Trigonal Rh3Hg2Sb from first principles

This crystal was derived from Rh3Zn2Sb (P-3m1) by replacing Zn by Hg.

Method
The geometry is from r2SCAN (our DFT code, 500 eV cutoff) under symmetry constraints. Values from the hybrid HSE06 (our DFT code), PBEsol (our DFT code) and r2SCAN+D3(BJ)-ATM+SOC (our DFT code) follow a separate relaxation.

Computing times, on virtual CPUs of a shared Intel Xeon server
Method | k-points | One run
r2SCAN (our DFT code) | 10×10×7 | 61 s on 1 CPU
PBEsol (our DFT code) | 10×10×7 | 41 s on 1 CPU
r2SCAN-L (VASP) | 10×10×7 | not given
r2SCAN+D3(BJ)-ATM+SOC (our DFT code) | 10×10×7 | 67 s on 2 CPUs
HSE12s+SOC (our DFT code) | 8×8×6 | 2.6 min on 16 CPUs
HSE06 (our DFT code) | 8×8×6 | 51 s on 6 CPUs
One run is the wall time to compute the 6-atom cell from scratch, at fixed geometry with those k-points, plus any analysis of its bands, orbitals and charges, which differs between methods.

A machine-learned potential finds that this structure, once disturbed, distorts and gains at least 14 meV per atom. HSE06 tends to make a metal's bands too wide and its moments too large, so a GGA is often nearer to measurement. The density of states is a broadened average over interpolated bands, and can be 20% or more from the value at the Fermi level itself.

Structure
data_Rh3Hg2Sb
_symmetry_space_group_name_H-M 'P-3m1'
_symmetry_Int_Tables_number 164
_cell_length_a 4.558
_cell_length_b 4.558
_cell_length_c 5.628
_cell_angle_alpha 90
_cell_angle_beta 90
_cell_angle_gamma 120
loop_
_atom_site_label
_atom_site_fract_x
_atom_site_fract_y
_atom_site_fract_z
Hg1 0.6667 0.3333 0.142
Rh1 0 0 0
Rh2 0.3333 0.6667 0.3627
Sb1 0 0 0.5

Stability
At 0 K, r2SCAN finds no imaginary vibration at the zone centre, though PBEsol finds it unstable against strain.

Properties
Property | Method and value
Formation energy (eV/atom) | r2SCAN gives −0.069, HSE06 gives −0.235, PBEsol gives −0.096, r2SCAN+D3(BJ)-ATM+SOC gives −0.124
Volume per atom (Å³) | r2SCAN gives 16.87, HSE06 gives 16.63, PBEsol gives 16.51, r2SCAN+D3(BJ)-ATM+SOC gives 16.66
Density of states at E_F (states/eV per atom) | r2SCAN gives 0.68, HSE06 gives 0.51, PBEsol gives 0.72, r2SCAN+D3(BJ)-ATM+SOC gives 0.68
Highest phonon at Γ (cm⁻¹) | r2SCAN gives 171, HSE06 gives 179, PBEsol gives 178

It has no band gap in r2SCAN, and the states at the Fermi level are mainly Rh d. It has none in HSE12s+SOC or HSE06 either.